ScAgGe (P-6m2)

The starting structure is a guess, made by putting other elements into a known structure and scaling its cell.

How was it computed?
The geometry is from r2SCAN (our DFT code, 500 eV cutoff) under symmetry constraints. Single-point runs followed with the hybrid HSE06 (our DFT code). Values from PBEsol (our DFT code) follow a separate relaxation.

Computing times, on virtual CPUs of a shared AMD EPYC server
Method | k-points | One run
r2SCAN (our DFT code) | 10×10×6 | 50 s on 1 CPU
r2SCAN (VASP) | 10×10×6 | not given
PBEsol (our DFT code) | 10×10×6 | 32 s on 1 CPU
r2SCAN+SOC (our DFT code) | 10×10×6 | 70 s on 2 CPUs
HSE06 (our DFT code) | 10×10×6 | 49 s on 8 CPUs
HISS (our DFT code) | 10×10×6 | 49 s on 8 CPUs
One run is the wall time to compute the 6-atom cell from scratch, at fixed geometry with those k-points, plus any analysis of its bands, orbitals and charges, which differs between methods.

HSE06 tends to make a metal's bands too wide and its moments too large, so a GGA is often nearer to measurement. The density of states is a broadened average over interpolated bands, and can be 20% or more from the value at the Fermi level itself.

Where are the atoms?
data_ScAgGe
_symmetry_space_group_name_H-M 'P-6m2'
_symmetry_Int_Tables_number 187
_cell_length_a 4.341
_cell_length_b 4.341
_cell_length_c 6.893
_cell_angle_alpha 90
_cell_angle_beta 90
_cell_angle_gamma 120
loop_
_atom_site_label
_atom_site_fract_x
_atom_site_fract_y
_atom_site_fract_z
Sc1 0 0 0
Sc2 0 0 0.5
Ge1 0.6667 0.3333 0.298
Ag1 0.3333 0.6667 0.2049

What is known of its stability?
At 0 K, PBEsol finds no imaginary vibration at the zone centre.

What does the calculation predict?
Property | Method and value
Formation energy (eV/atom) | r2SCAN gives −0.495, PBEsol gives −0.533
Volume per atom (Å³) | r2SCAN gives 18.75, PBEsol gives 18.13
Bulk modulus (GPa) | PBEsol gives 99
Density of states at E_F (states/eV per atom) | r2SCAN gives 0.25, HSE06 gives 0.15, PBEsol gives 0.28
Shear modulus (GPa) | PBEsol gives 54
Debye temperature from elasticity (K) | PBEsol gives 353

It has no band gap in r2SCAN, and the states at the Fermi level are mainly Sc d. It has none in HSE06 or HISS either.

What has been measured?
A sample of this composition has been made, with a cell that fits P-62m (Heying et al., 2015).